Relaxed structures: GaP

The crystal structure of GaP was changed from Pa-3 to wurtzite, zinc blende or R-3m. The composition was held, and the atoms and the lattice relaxed within each structure's symmetry.

GaP (Pa-3), relaxed in PBEsol (VASP):
{"group": "Pa-3", "cell": {"a": 6.647}, "sites": [["Ga", "8c", 0.1578, 0.6578, 0.8422], ["P", "8c", 0.1403, 0.1403, 0.1403]]}

GaP (Pa-3), relaxed in PBE (GPAW):
{"group": "Pa-3", "cell": {"a": 6.785}, "sites": [["Ga", "8c", 0.1591, 0.6591, 0.8409], ["P", "8c", 0.1401, 0.1401, 0.1401]]}

GaP (Pa-3), relaxed in r2SCAN (GPAW):
{"group": "Pa-3", "cell": {"a": 6.717}, "sites": [["Ga", "8c", 0.1578, 0.6578, 0.8422], ["P", "8c", 0.1419, 0.1419, 0.1419]]}
